Relaxed structures from a DFT study of K on Hf's site in HfO2 (Pca21)

They can include metastable forms and reference structures, such as a clean host or a free molecule. Learned potentials proposed many of the starting structures, and made any amorphous part.

A periodic cell (Hf31KO64, charge +3), relaxed in DD-RSH-CAM:
96
Lattice="10.4923 0 0 5.2462 -10.0601 0 5.2462 0 -10.1175" pbc="T T T"
Hf 10.729 -3.93 -10.082
Hf 15.87 -3.844 -10.1
Hf 13.267 -1.194 -10.071
Hf 8.143 -1.328 -9.989
Hf 18.16 -6.416 -9.771
O 6.746 -0.187 -8.967
O 9.148 -4.858 -8.853
O 14.669 -9.982 -8.844
O 19.649 -10.007 -8.769
O 11.86 -5.352 -8.834
O 17.024 -5.131 -8.764
O 14.503 -4.897 -8.839
O 11.889 -0.19 -8.787
O 16.722 -7.67 -8.582
O 13.985 -7.357 -8.456
O 6.02 -2.786 -8.379
O 8.84 -7.348 -8.343
O 11.223 -2.931 -8.302
O 13.878 -2.29 -8.336
O 8.667 -2.186 -8.231
Hf 13.133 -9.08 -7.732
Hf 5.107 -1.141 -7.658
Hf 18.256 -8.962 -7.567
Hf 15.552 -6.206 -7.563
Hf 12.961 -3.882 -7.582
Hf 7.669 -3.825 -7.567
Hf 10.253 -6.054 -7.478
Hf 10.436 -1.235 -7.5
O 11.541 -7.78 -7.319
O 14.385 -9.895 -6.358
O 6.523 -0.186 -6.38
O 9.125 -9.863 -6.284
O 6.451 -5.197 -6.317
O 11.718 -5.194 -6.261
O 14.336 -4.862 -6.329
O 9.093 -4.805 -6.319
O 11.762 -0.18 -6.206
O 12.302 -7.806 -6.105
O 17.595 -7.83 -5.891
O 14.962 -7.25 -5.853
O 7.15 -2.852 -5.804
O 12.416 -2.837 -5.808
O 4.556 -2.157 -5.824
O 9.739 -7.166 -5.74
O 9.804 -2.166 -5.736
Hf 10.607 -8.927 -5.085
Hf 8.041 -6.202 -5.086
Hf 5.437 -3.809 -5.068
Hf 8.015 -1.165 -5.113
Hf 13.37 -1.227 -5.056
Hf 15.905 -8.836 -5.032
Hf 13.311 -6.128 -5.025
Hf 10.671 -3.825 -5.013
O 14.494 -9.904 -3.861
O 9.292 -9.875 -3.757
O 6.679 -5.198 -3.825
O 14.54 -4.88 -3.845
O 9.302 -4.822 -3.801
O 6.624 -0.203 -3.846
O 11.956 -5.194 -3.749
O 11.827 -0.322 -3.741
O 11.298 -7.824 -3.43
O 13.955 -7.319 -3.409
O 8.503 -2.249 -3.351
O 6.098 -7.887 -3.308
O 8.657 -7.121 -3.343
O 5.949 -2.894 -3.252
O 3.346 -2.23 -3.304
O 11.181 -2.912 -3.202
Hf 5.197 -6.194 -2.744
Hf 12.933 -8.934 -2.615
Hf 10.389 -6.176 -2.583
Hf 7.703 -3.903 -2.506
Hf 12.885 -3.804 -2.484
Hf 10.075 -1.288 -2.547
Hf 5.063 -1.234 -2.514
Hf 7.961 -8.647 -2.332
O 1.398 -0.242 -2.311
O 8.899 -0.013 -1.4
O 6.487 -5.283 -1.3
O 9.13 -4.883 -1.269
O 3.989 -4.84 -1.273
O 6.376 -0.238 -1.261
O 9.042 -9.994 -1.177
O 11.724 -5.239 -1.189
O 9.767 -7.372 -0.963
O 4.044 -6.234 -0.982
O 12.465 -7.984 -0.817
O 4.517 -2.337 -0.769
O 7.235 -7.82 -0.737
O 7.164 -2.924 -0.702
O 1.872 -2.829 -0.739
O 9.755 -2.196 -0.742
K 5.095 -8.54 -0.091
Hf 10.68 -8.951 -0.038
Hf 8.092 -6.21 -0.011

A periodic cell (Hf31KO64, charge +1), relaxed in DD-RSH-CAM:
96
Lattice="10.4923 0 0 5.2462 -10.0601 0 5.2462 0 -10.1175" pbc="T T T"
Hf 10.712 -3.85 -10.065
Hf 15.911 -3.814 -10.093
Hf 13.25 -1.199 -10.101
Hf 13.394 -6.098 -9.941
Hf 18.125 -6.414 -9.764
O 12.226 -7.811 -9.548
O 14.518 -9.841 -8.894
O 11.809 -0.163 -8.89
O 19.595 -9.976 -8.82
O 11.902 -5.165 -8.785
O 9.207 -4.824 -8.828
O 14.529 -4.831 -8.814
O 6.675 -0.275 -8.801
O 17.063 -5.11 -8.725
O 16.682 -7.666 -8.563
O 11.422 -7.713 -8.372
O 8.742 -7.294 -8.307
O 5.967 -2.827 -8.314
O 11.221 -2.836 -8.317
O 13.838 -2.239 -8.32
O 8.6 -2.146 -8.322
O 14.003 -7.159 -8.104
Hf 12.987 -8.927 -7.658
Hf 5.103 -1.109 -7.669
Hf 18.231 -8.979 -7.61
Hf 10.297 -6.063 -7.551
Hf 7.71 -3.763 -7.552
Hf 10.31 -1.169 -7.621
Hf 15.612 -6.168 -7.468
Hf 12.964 -3.826 -7.516
O 14.382 -9.851 -6.359
O 6.484 -0.151 -6.351
O 11.74 -0.194 -6.392
O 9.127 -9.858 -6.322
O 6.514 -5.183 -6.254
O 11.696 -5.198 -6.267
O 9.098 -4.826 -6.298
O 14.349 -4.845 -6.298
O 7.157 -7.893 -5.824
O 12.427 -7.902 -5.785
O 9.809 -7.207 -5.833
O 7.16 -2.825 -5.774
O 4.556 -2.179 -5.819
O 9.8 -2.183 -5.826
O 15.125 -7.156 -5.656
O 12.398 -2.872 -5.75
Hf 10.694 -8.893 -5.086
Hf 15.92 -8.928 -5.08
Hf 8.075 -6.248 -5.062
Hf 5.428 -3.821 -5.058
Hf 8.078 -1.172 -5.074
Hf 13.334 -1.214 -5.117
Hf 13.286 -6.241 -5.037
Hf 10.646 -3.844 -5.009
O 11.92 -0.216 -3.926
O 9.298 -9.947 -3.825
O 14.565 -9.917 -3.844
O 6.697 -5.232 -3.794
O 9.303 -4.923 -3.777
O 14.526 -4.85 -3.806
O 6.657 -0.236 -3.834
O 11.913 -5.247 -3.743
O 11.185 -7.911 -3.268
O 8.578 -7.278 -3.274
O 13.896 -7.281 -3.291
O 8.619 -2.27 -3.337
O 3.322 -2.22 -3.289
O 5.97 -2.916 -3.233
O 11.201 -2.89 -3.212
O 6.009 -7.959 -3.132
Hf 7.763 -9.08 -2.688
Hf 5.179 -6.187 -2.727
Hf 12.919 -8.946 -2.614
Hf 10.306 -6.244 -2.5
Hf 7.745 -3.888 -2.513
Hf 12.885 -3.85 -2.522
Hf 5.074 -1.259 -2.522
Hf 10.312 -1.169 -2.472
O 1.347 -0.234 -1.413
O 8.853 -0.064 -1.448
O 9.07 -9.873 -1.289
O 4.007 -4.815 -1.252
O 6.367 -0.239 -1.29
O 6.53 -5.4 -1.231
O 11.705 -5.282 -1.177
O 9.137 -4.83 -1.242
O 4.048 -6.2 -0.93
O 12.426 -7.988 -0.8
O 4.501 -2.241 -0.753
O 9.616 -7.279 -0.732
O 1.913 -2.896 -0.726
O 7.158 -2.93 -0.736
O 9.788 -2.174 -0.706
K 4.961 -8.541 -0.281
Hf 10.639 -8.953 -0.069
Hf 2.701 -1.13 -0.02

A periodic cell (Hf31KO64, charge -1), relaxed in DD-RSH-CAM:
96
Lattice="10.4923 0 0 5.2462 -10.0601 0 5.2462 0 -10.1175" pbc="T T T"
Hf 13.313 -6.228 -10.106
Hf 15.873 -3.833 -10.07
Hf 13.276 -1.171 -10.099
Hf 7.968 -1.134 -10.107
Hf 10.687 -3.861 -10.044
Hf 18.146 -6.415 -9.754
O 14.526 -9.871 -8.863
O 11.816 -0.189 -8.857
O 19.6 -9.993 -8.763
O 11.898 -5.233 -8.836
O 9.184 -4.856 -8.823
O 14.513 -4.855 -8.815
O 6.689 -0.243 -8.766
O 17.036 -5.13 -8.735
O 16.658 -7.697 -8.516
O 8.687 -7.296 -8.266
O 13.91 -7.259 -8.328
O 11.203 -2.88 -8.275
O 5.96 -2.827 -8.299
O 13.839 -2.263 -8.324
O 8.598 -2.177 -8.296
O 11.309 -7.802 -7.957
Hf 18.216 -8.989 -7.58
Hf 12.907 -8.907 -7.57
Hf 12.957 -3.868 -7.552
Hf 10.295 -1.18 -7.594
Hf 5.088 -1.127 -7.619
Hf 10.337 -6.176 -7.52
Hf 15.533 -6.191 -7.539
Hf 7.711 -3.813 -7.55
O 11.725 -0.204 -6.356
O 9.102 -9.861 -6.27
O 14.36 -9.896 -6.333
O 6.455 -5.204 -6.288
O 11.711 -5.221 -6.262
O 14.322 -4.871 -6.301
O 9.079 -4.833 -6.278
O 6.457 -0.196 -6.282
O 7.156 -7.885 -5.83
O 15.051 -7.214 -5.783
O 7.166 -2.845 -5.765
O 4.535 -2.181 -5.797
O 9.795 -2.19 -5.785
O 9.813 -7.176 -5.71
O 12.41 -2.868 -5.748
O 12.487 -7.969 -5.607
Hf 15.928 -8.923 -5.076
Hf 5.427 -3.822 -5.066
Hf 10.674 -8.891 -5.029
Hf 8.071 -6.241 -5.044
Hf 13.293 -6.243 -5.002
Hf 10.655 -3.854 -5.022
Hf 8.057 -1.172 -5.046
Hf 13.305 -1.189 -5.034
O 11.899 -0.176 -3.853
O 9.304 -9.93 -3.77
O 14.551 -9.889 -3.827
O 6.705 -5.202 -3.8
O 9.303 -4.86 -3.764
O 14.557 -4.856 -3.8
O 6.662 -0.228 -3.783
O 11.923 -5.233 -3.735
O 5.984 -7.89 -3.297
O 8.624 -7.239 -3.289
O 13.91 -7.241 -3.25
O 5.965 -2.88 -3.253
O 3.326 -2.223 -3.258
O 8.605 -2.216 -3.293
O 11.21 -7.91 -3.207
O 11.206 -2.88 -3.209
Hf 5.202 -6.166 -2.696
Hf 12.956 -8.929 -2.581
Hf 7.705 -8.919 -2.493
Hf 10.329 -6.225 -2.506
Hf 7.726 -3.845 -2.498
Hf 12.869 -3.832 -2.48
Hf 5.072 -1.218 -2.503
Hf 10.329 -1.141 -2.472
O 14.183 -10.054 -1.393
O 1.36 -0.337 -1.368
O 6.45 -5.205 -1.276
O 6.407 -0.231 -1.262
O 9.113 -9.882 -1.248
O 11.707 -5.241 -1.19
O 3.961 -4.864 -1.221
O 9.084 -4.858 -1.244
O 7.298 -7.762 -0.893
O 4.099 -6.246 -0.883
O 12.501 -8.018 -0.741
O 9.879 -7.189 -0.707
O 1.915 -2.915 -0.676
O 7.144 -2.872 -0.709
O 4.488 -2.254 -0.745
O 9.774 -2.196 -0.719
K 5.177 -8.559 -0.051
Hf 10.642 -8.945 -0.036

A periodic cell (Hf31KO64, charge -3), relaxed in DD-RSH-CAM:
96
Lattice="10.4923 0 0 5.2462 -10.0601 0 5.2462 0 -10.1175" pbc="T T T"
Hf 15.889 -8.88 -10.108
K 10.593 -8.833 -10.07
Hf 15.91 -3.862 -10.079
Hf 13.269 -1.182 -10.081
Hf 8.002 -1.136 -10.111
O 14.508 -9.883 -8.851
O 11.883 -5.241 -8.854
O 9.257 -4.846 -8.855
O 11.824 -0.216 -8.865
O 17.13 -5.225 -8.826
O 14.527 -4.874 -8.841
O 19.582 -10.028 -8.716
O 6.725 -0.321 -8.702
O 16.454 -7.907 -8.289
O 8.596 -7.221 -8.318
O 13.836 -7.239 -8.331
O 5.94 -2.891 -8.27
O 11.205 -2.879 -8.295
O 13.846 -2.293 -8.317
O 8.608 -2.221 -8.295
O 11.257 -7.873 -7.888
Hf 18.199 -8.925 -7.607
Hf 15.566 -6.222 -7.588
Hf 7.69 -3.863 -7.579
Hf 12.937 -3.893 -7.574
Hf 5.077 -1.16 -7.582
Hf 10.303 -1.188 -7.602
Hf 12.918 -8.915 -7.545
Hf 10.305 -6.219 -7.545
O 11.722 -0.2 -6.353
O 9.096 -9.852 -6.264
O 14.346 -9.905 -6.318
O 6.444 -5.219 -6.312
O 11.699 -5.225 -6.291
O 14.326 -4.861 -6.324
O 9.065 -4.847 -6.305
O 6.452 -0.211 -6.244
O 7.176 -7.888 -5.792
O 15.037 -7.207 -5.797
O 7.166 -2.858 -5.773
O 12.415 -2.867 -5.759
O 4.533 -2.179 -5.771
O 9.793 -2.184 -5.779
O 9.797 -7.164 -5.704
O 12.488 -7.96 -5.608
Hf 15.926 -8.896 -5.071
Hf 5.422 -3.85 -5.052
Hf 10.676 -8.872 -5.035
Hf 8.041 -6.22 -5.029
Hf 13.295 -6.217 -5.029
Hf 10.662 -3.849 -5.029
Hf 8.049 -1.175 -5.03
Hf 13.296 -1.168 -5.04
O 11.899 -0.156 -3.856
O 9.304 -9.892 -3.774
O 14.552 -9.871 -3.808
O 6.693 -5.168 -3.801
O 11.912 -5.207 -3.776
O 9.297 -4.845 -3.781
O 14.532 -4.842 -3.805
O 6.677 -0.188 -3.751
O 5.965 -7.853 -3.31
O 8.615 -7.21 -3.279
O 13.822 -7.201 -3.269
O 5.948 -2.836 -3.256
O 8.591 -2.203 -3.286
O 11.188 -7.895 -3.203
O 11.19 -2.846 -3.24
O 3.326 -2.162 -3.24
Hf 7.685 -8.887 -2.503
Hf 12.952 -8.886 -2.502
Hf 5.07 -6.196 -2.518
Hf 10.325 -6.206 -2.513
Hf 7.698 -3.841 -2.515
Hf 12.933 -3.826 -2.503
Hf 5.081 -1.154 -2.493
Hf 10.329 -1.145 -2.472
O 1.393 -0.362 -1.386
O 8.923 -0.007 -1.37
O 6.446 -5.156 -1.276
O 11.718 -5.212 -1.26
O 9.078 -4.837 -1.266
O 3.838 -4.667 -1.273
O 9.115 -9.817 -1.248
O 6.408 -0.16 -1.247
O 7.307 -7.752 -0.899
O 4.414 -6.96 -0.853
O 12.424 -7.912 -0.69
O 9.863 -7.14 -0.687
O 1.914 -2.894 -0.656
O 7.134 -2.844 -0.733
O 9.792 -2.203 -0.7
O 4.54 -2.12 -0.69
Hf 8.042 -6.205 -0.004
Hf 13.304 -6.186 -0.011
Hf 5.384 -3.846 0

A periodic cell (Hf31KO64, charge -2, net moment 1 μB), relaxed in DD-RSH-CAM:
96
Lattice="10.4923 0 0 5.2462 -10.0601 0 5.2462 0 -10.1175" pbc="T T T"
Hf 15.889 -8.896 -10.109
K 10.552 -8.779 -10.103
Hf 13.296 -6.215 -10.112
Hf 10.642 -3.869 -10.102
Hf 15.881 -3.845 -10.071
Hf 13.268 -1.175 -10.091
Hf 7.992 -1.141 -10.112
Hf 18.42 -6.181 -10.045
O 14.512 -9.886 -8.864
O 11.885 -5.24 -8.858
O 11.823 -0.216 -8.869
O 17.11 -5.212 -8.804
O 14.53 -4.878 -8.828
O 9.227 -4.824 -8.838
O 19.582 -10.014 -8.732
O 6.706 -0.294 -8.735
O 16.468 -7.888 -8.311
O 8.587 -7.218 -8.311
O 13.842 -7.242 -8.323
O 5.947 -2.875 -8.279
O 11.202 -2.884 -8.306
O 13.848 -2.291 -8.334
O 8.601 -2.197 -8.291
O 11.255 -7.864 -7.9
Hf 12.91 -8.916 -7.556
Hf 18.197 -8.934 -7.606
Hf 15.553 -6.228 -7.562
Hf 12.941 -3.887 -7.571
Hf 7.698 -3.841 -7.566
Hf 10.305 -1.189 -7.604
Hf 5.075 -1.146 -7.599
Hf 10.305 -6.208 -7.546
O 11.726 -0.202 -6.358
O 9.096 -9.851 -6.269
O 14.354 -9.898 -6.329
O 6.445 -5.21 -6.312
O 11.698 -5.228 -6.285
O 14.315 -4.868 -6.312
O 9.071 -4.841 -6.297
O 6.455 -0.206 -6.262
O 7.167 -7.888 -5.793
O 15.041 -7.199 -5.761
O 7.168 -2.853 -5.77
O 12.41 -2.866 -5.766
O 4.528 -2.175 -5.792
O 9.796 -2.183 -5.781
O 9.799 -7.168 -5.711
O 12.491 -7.965 -5.595
Hf 15.926 -8.91 -5.079
Hf 5.42 -3.828 -5.076
Hf 10.671 -8.88 -5.039
Hf 8.054 -6.227 -5.043
Hf 13.286 -6.225 -5.011
Hf 10.662 -3.849 -5.028
Hf 8.053 -1.169 -5.04
Hf 13.295 -1.173 -5.045
O 11.894 -0.161 -3.857
O 9.3 -9.904 -3.774
O 14.54 -9.863 -3.818
O 6.682 -5.19 -3.809
O 11.917 -5.213 -3.758
O 9.291 -4.846 -3.776
O 14.548 -4.832 -3.806
O 6.666 -0.202 -3.766
O 5.958 -7.873 -3.287
O 8.611 -7.218 -3.284
O 5.956 -2.85 -3.269
O 3.327 -2.186 -3.252
O 8.601 -2.198 -3.292
O 11.196 -7.896 -3.203
O 13.861 -7.186 -3.205
O 11.207 -2.861 -3.225
Hf 5.148 -6.157 -2.627
Hf 7.695 -8.902 -2.499
Hf 12.949 -8.9 -2.535
Hf 10.316 -6.212 -2.513
Hf 7.708 -3.834 -2.514
Hf 12.923 -3.833 -2.489
Hf 5.079 -1.175 -2.501
Hf 10.329 -1.142 -2.482
O 14.177 -10.055 -1.382
O 1.385 -0.363 -1.382
O 6.451 -5.143 -1.306
O 9.071 -4.843 -1.256
O 6.407 -0.158 -1.258
O 9.115 -9.847 -1.248
O 11.686 -5.215 -1.234
O 3.833 -4.855 -1.245
O 7.306 -7.756 -0.895
O 12.493 -7.918 -0.688
O 9.873 -7.157 -0.69
O 4.536 -6.746 -0.713
O 1.93 -2.925 -0.655
O 7.133 -2.841 -0.735
O 4.513 -2.192 -0.73
O 9.792 -2.196 -0.713

A periodic cell (Hf31KO64, net moment 1 μB), relaxed in DD-RSH-CAM:
96
Lattice="10.4923 0 0 5.2462 -10.0601 0 5.2462 0 -10.1175" pbc="T T T"
Hf 10.692 -3.865 -10.066
Hf 15.862 -3.836 -10.08
Hf 13.29 -1.171 -10.098
Hf 7.975 -1.144 -10.116
Hf 18.128 -6.41 -9.759
O 14.561 -9.889 -8.854
O 11.834 -0.191 -8.856
O 19.614 -9.994 -8.758
O 11.84 -5.307 -8.825
O 14.485 -4.861 -8.816
O 9.146 -4.838 -8.82
O 6.704 -0.199 -8.779
O 17.012 -5.128 -8.737
O 16.677 -7.683 -8.519
O 13.875 -7.286 -8.351
O 8.751 -7.308 -8.309
O 11.193 -2.912 -8.279
O 5.956 -2.809 -8.31
O 13.833 -2.263 -8.315
O 8.591 -2.158 -8.278
O 11.237 -7.92 -7.667
Hf 13.023 -8.996 -7.579
Hf 18.223 -8.981 -7.585
Hf 12.947 -3.872 -7.557
Hf 7.674 -3.789 -7.557
Hf 10.327 -1.207 -7.586
Hf 5.092 -1.123 -7.61
Hf 15.516 -6.194 -7.541
Hf 10.255 -6.067 -7.484
O 11.737 -0.196 -6.356
O 14.373 -9.908 -6.322
O 9.11 -9.85 -6.272
O 6.429 -5.206 -6.288
O 11.687 -5.191 -6.256
O 14.304 -4.874 -6.303
O 9.061 -4.824 -6.289
O 6.494 -0.221 -6.279
O 7.147 -7.875 -5.843
O 12.421 -7.889 -5.794
O 15.016 -7.239 -5.808
O 7.166 -2.858 -5.757
O 12.414 -2.854 -5.757
O 4.54 -2.17 -5.799
O 9.801 -2.188 -5.78
O 9.776 -7.144 -5.695
Hf 10.661 -8.89 -5.069
Hf 15.939 -8.919 -5.067
Hf 5.422 -3.813 -5.06
Hf 8.048 -6.241 -5.022
Hf 13.286 -6.207 -5.01
Hf 10.661 -3.828 -4.992
Hf 8.057 -1.192 -5.028
Hf 13.309 -1.184 -5.032
O 9.311 -9.914 -3.774
O 14.552 -9.887 -3.825
O 6.694 -5.189 -3.793
O 9.298 -4.853 -3.766
O 14.554 -4.858 -3.804
O 6.667 -0.198 -3.797
O 11.907 -0.164 -3.847
O 11.93 -5.211 -3.734
O 5.991 -7.876 -3.305
O 11.242 -7.879 -3.281
O 13.905 -7.258 -3.305
O 8.616 -7.228 -3.27
O 5.971 -2.866 -3.253
O 3.331 -2.215 -3.26
O 8.607 -2.211 -3.28
O 11.212 -2.863 -3.203
Hf 5.195 -6.165 -2.702
Hf 12.963 -8.932 -2.578
Hf 7.709 -8.916 -2.482
Hf 10.336 -6.224 -2.521
Hf 7.728 -3.842 -2.495
Hf 12.874 -3.819 -2.471
Hf 5.074 -1.208 -2.51
Hf 10.335 -1.125 -2.462
O 14.202 -10.028 -1.378
O 1.366 -0.334 -1.361
O 6.453 -5.212 -1.278
O 6.417 -0.231 -1.267
O 9.121 -9.882 -1.241
O 11.71 -5.241 -1.192
O 9.092 -4.853 -1.248
O 3.961 -4.846 -1.227
O 7.286 -7.771 -0.875
O 4.067 -6.24 -0.909
O 12.487 -8.006 -0.757
O 9.878 -7.195 -0.724
O 1.909 -2.915 -0.668
O 7.145 -2.88 -0.694
O 4.487 -2.259 -0.749
O 9.771 -2.191 -0.719
Hf 10.656 -8.945 -0.041
K 5.186 -8.539 -0.013
Hf 8.068 -6.227 -0.006

A periodic cell (Hf31KO64, charge +2, net moment 1 μB), relaxed in DD-RSH-CAM:
96
Lattice="10.4923 0 0 5.2462 -10.0601 0 5.2462 0 -10.1175" pbc="T T T"
Hf 15.935 -9.076 -10.083
Hf 10.556 -3.902 -10.114
Hf 13.129 -1.393 -10.051
Hf 8.036 -1.159 -10.114
Hf 13.229 -5.956 -9.984
O 19.674 -9.905 -9.573
O 14.538 -9.918 -8.79
O 11.793 -5.222 -8.751
O 17.088 -5.232 -8.839
O 9.2 -4.877 -8.843
O 14.467 -4.764 -8.843
O 11.889 -0.19 -8.804
O 6.738 -0.232 -8.735
O 16.406 -7.856 -8.355
O 8.669 -7.284 -8.398
O 11.239 -2.798 -8.378
O 13.756 -7.179 -8.339
O 5.954 -2.879 -8.312
O 8.612 -2.228 -8.302
O 13.84 -2.093 -8.234
O 11.202 -7.972 -7.627
Hf 15.533 -6.193 -7.579
Hf 7.664 -3.851 -7.568
Hf 5.201 -1.176 -7.589
Hf 13.049 -8.97 -7.525
Hf 18.056 -8.791 -7.532
Hf 10.223 -6.123 -7.453
Hf 12.913 -3.783 -7.535
Hf 10.311 -1.217 -7.509
O 9.101 -9.859 -6.587
O 6.423 -5.198 -6.308
O 11.669 -5.131 -6.28
O 9.046 -4.835 -6.3
O 14.317 -4.795 -6.338
O 11.66 -0.125 -6.31
O 14.314 -9.876 -6.157
O 6.501 -0.219 -6.241
O 12.386 -7.815 -5.862
O 15.021 -7.209 -5.878
O 7.103 -7.867 -5.766
O 7.165 -2.846 -5.758
O 12.38 -2.795 -5.793
O 4.579 -2.135 -5.799
O 9.727 -7.147 -5.696
O 9.77 -2.175 -5.747
Hf 13.31 -1.129 -5.155
Hf 10.722 -8.841 -5.104
Hf 13.29 -6.126 -5.115
Hf 7.998 -6.205 -5.003
Hf 5.426 -3.825 -5.046
Hf 10.652 -3.804 -4.991
Hf 15.837 -8.86 -4.925
Hf 8.02 -1.197 -4.915
O 9.308 -9.866 -3.914
O 11.939 -0.175 -3.875
O 6.655 -5.195 -3.758
O 11.923 -5.185 -3.777
O 9.288 -4.842 -3.789
O 14.504 -4.842 -3.809
O 6.689 -0.108 -3.738
O 13.918 -7.346 -3.614
O 14.587 -9.906 -3.505
O 11.306 -7.83 -3.297
O 8.654 -7.23 -3.304
O 3.365 -2.155 -3.321
O 6.055 -7.877 -3.166
O 6.001 -2.855 -3.247
O 11.224 -2.832 -3.219
O 8.606 -2.231 -3.201
Hf 7.814 -8.995 -2.653
Hf 4.979 -6.231 -2.583
Hf 10.339 -6.185 -2.607
Hf 5.123 -1.167 -2.571
Hf 7.725 -3.88 -2.536
Hf 12.973 -3.795 -2.524
Hf 13.025 -8.693 -2.389
Hf 10.429 -1.196 -2.355
O 9.211 -9.924 -1.311
O 11.676 -5.233 -1.267
O 9.102 -4.921 -1.274
O 3.814 -4.819 -1.254
O 1.447 -0.234 -1.349
O 14.418 -7.321 -1.234
O 6.524 -0.297 -1.224
O 6.334 -5.481 -1.149
O 14.304 -9.945 -0.9
O 8.076 -7.771 -0.835
O 9.463 -7.418 -0.761
O 4.546 -2.202 -0.757
O 12.061 -7.805 -0.746
O 7.151 -3.134 -0.679
O 1.894 -2.856 -0.715
O 9.717 -2.253 -0.707
K 5.701 -8.386 -0.004
Hf 13.212 -6.211 -0.014
Hf 10.683 -3.869 0.001
